Relaxed structures: Y2ZnSb4

In Y2ZnSb4, every Y atom was replaced by Sc, La or Gd. Each began in the structure of Y2ZnSb4, and the atoms and the lattice relaxed within its symmetry.

Y2ZnSb4 (P-4m2), relaxed in PBEsol (VASP):
{"group": "P-4m2", "cell": {"a": 4.268, "c": 9.729}, "sites": [["Sb", "1c", 0.5, 0.5, 0.5], ["Sb", "1d", 0, 0, 0.5], ["Sb", "2g", 0, 0.5, 0.8401], ["Y", "2g", 0, 0.5, 0.2508], ["Zn", "1a", 0, 0, 0]]}

Y2ZnSb4 (P-4m2), relaxed in MS0 (VASP):
{"group": "P-4m2", "cell": {"a": 4.291, "c": 9.831}, "sites": [["Sb", "1c", 0.5, 0.5, 0.5], ["Sb", "1d", 0, 0, 0.5], ["Sb", "2g", 0, 0.5, 0.8427], ["Y", "2g", 0, 0.5, 0.2504], ["Zn", "1a", 0, 0, 0]]}

Sc2ZnSb4 (P-4m2), relaxed in PBEsol (VASP):
{"group": "P-4m2", "cell": {"a": 4.185, "c": 9.338}, "sites": [["Sb", "1c", 0.5, 0.5, 0.5], ["Sb", "1d", 0, 0, 0.5], ["Sb", "2g", 0, 0.5, 0.8307], ["Sc", "2g", 0, 0.5, 0.2557], ["Zn", "1a", 0, 0, 0]]}

Sc2ZnSb4 (P-4m2), relaxed in MS0 (VASP):
{"group": "P-4m2", "cell": {"a": 4.192, "c": 9.458}, "sites": [["Sb", "1c", 0.5, 0.5, 0.5], ["Sb", "1d", 0, 0, 0.5], ["Sb", "2g", 0, 0.5, 0.8323], ["Sc", "2g", 0, 0.5, 0.2548], ["Zn", "1a", 0, 0, 0]]}

La2ZnSb4 (P-4m2), relaxed in r2SCAN (VASP):
{"group": "P-4m2", "cell": {"a": 4.415, "c": 10.382}, "sites": [["La", "2g", 0, 0.5, 0.2483], ["Sb", "1c", 0.5, 0.5, 0.5], ["Sb", "1d", 0, 0, 0.5], ["Sb", "2g", 0, 0.5, 0.8536], ["Zn", "1a", 0, 0, 0]]}

La2ZnSb4 (P-4m2), relaxed in PBEsol (VASP):
{"group": "P-4m2", "cell": {"a": 4.396, "c": 9.981}, "sites": [["La", "2g", 0, 0.5, 0.2448], ["Sb", "1c", 0.5, 0.5, 0.5], ["Sb", "1d", 0, 0, 0.5], ["Sb", "2g", 0, 0.5, 0.8496], ["Zn", "1a", 0, 0, 0]]}

La2ZnSb4 (P-4m2), relaxed in MS0 (VASP):
{"group": "P-4m2", "cell": {"a": 4.4, "c": 10.183}, "sites": [["La", "2g", 0, 0.5, 0.2466], ["Sb", "1c", 0.5, 0.5, 0.5], ["Sb", "1d", 0, 0, 0.5], ["Sb", "2g", 0, 0.5, 0.8525], ["Zn", "1a", 0, 0, 0]]}

La2ZnSb4 (P-4m2), held on the lattice of Y2ZnSb4, relaxed in r2SCAN (VASP):
{"group": "P-4m2", "cell": {"a": 4.279, "c": 10.102}, "sites": [["La", "2g", 0, 0.5, 0.2475], ["Sb", "1c", 0.5, 0.5, 0.5], ["Sb", "1d", 0, 0, 0.5], ["Sb", "2g", 0, 0.5, 0.8526], ["Zn", "1a", 0, 0, 0]]}

La2ZnSb4 (P-4m2), held on the lattice of Y2ZnSb4, relaxed in PBEsol (VASP):
{"group": "P-4m2", "cell": {"a": 4.268, "c": 9.729}, "sites": [["La", "2g", 0, 0.5, 0.2441], ["Sb", "1c", 0.5, 0.5, 0.5], ["Sb", "1d", 0, 0, 0.5], ["Sb", "2g", 0, 0.5, 0.8482], ["Zn", "1a", 0, 0, 0]]}

La2ZnSb4 (P-4m2), held on the lattice of Y2ZnSb4, relaxed in MS0 (VASP):
{"group": "P-4m2", "cell": {"a": 4.291, "c": 9.83}, "sites": [["La", "2g", 0, 0.5, 0.2449], ["Sb", "1c", 0.5, 0.5, 0.5], ["Sb", "1d", 0, 0, 0.5], ["Sb", "2g", 0, 0.5, 0.8505], ["Zn", "1a", 0, 0, 0]]}
